Mn2Co3In (Cmmm)

Mn2Co3In was derived from Mn2Co3Al (Cmmm) by replacing Al by In.

The geometry is from PBEsol (VASP, 500 eV cutoff) under symmetry constraints. Values from the machine-learned potential PET-OMat-S follow a separate relaxation.

Computing times, on virtual CPUs of a shared Intel Xeon server
Method | k-points | One run
PBEsol (VASP) | 11×11×14 | not given
PET-OMat-S | n/a | under 1 s on 1 CPU
PBEsol+DMFT (w2dynamics) | 14×10×10 | 15 min on 8 CPUs
One run is the wall time to compute the 6-atom cell from scratch, at fixed geometry with those k-points, plus any analysis of its bands, orbitals and charges, which differs between methods. DMFT's k-points and times are for primitive cells, which can have fewer atoms, and one run covers its bands and all the iterations of its loop.

The formation energy's elemental references include antiferromagnetic fcc Mn. The density of states is a broadened average over interpolated bands, and can be 20% or more from the value at the Fermi level itself. Bulk Mn2Co3In was computed with parallel spins. At its relaxed geometry under PBEsol, one antiparallel start ends about 55 meV per magnetic atom higher, and no other order was tried.

The crystal is orthorhombic (Cmmm). Its primitive cell in JSON:
{"lattice_angstrom": [[0.0, -6.0912, -2.0433], [0.0, 6.0912, -2.0433], [2.9395, 0.0, 0.0]], "species": ["In", "Mn", "Mn", "Co", "Co", "Co"], "fractional": [[0.0, 0.0, 0.0], [0.6669, 0.3331, 0.0], [0.3331, 0.6669, 0.0], [0.5, 0.5, 0.5], [0.8219, 0.1781, 0.5], [0.1781, 0.8219, 0.5]]}

Property | Method and value
Formation energy (eV/atom) | PBEsol gives 0.076, PET-OMat-S gives 0.051
Spin moment per atom (μB) | PBEsol gives 1.36
Volume per atom (Å³) | PBEsol gives 12.20, PET-OMat-S gives 12.70
Bulk modulus (GPa) | PET-OMat-S gives 154
Density of states at E_F (states/eV per atom) | PBEsol gives 0.65

It has no band gap in PBEsol, and the states at the Fermi level are mainly Co d and Mn d. Dynamical mean-field theory (PBEsol+DMFT in w2dynamics; U = 7.3 eV and J = 0.88 eV on Co d; U = 6 eV and J = 0.76 eV on Mn d) describes the paramagnet at 600 K. Such results depend on U and J. The paramagnet is a bad metal, in which d electrons of Mn scatter too strongly to form quasiparticles, so it has no mass enhancement. It has unscreened d moments of up to 3.3 μB.

At 0 K, PET-OMat-S finds no imaginary vibration in a supercell of 12 atoms. In PBEsol it is unstable against its elements.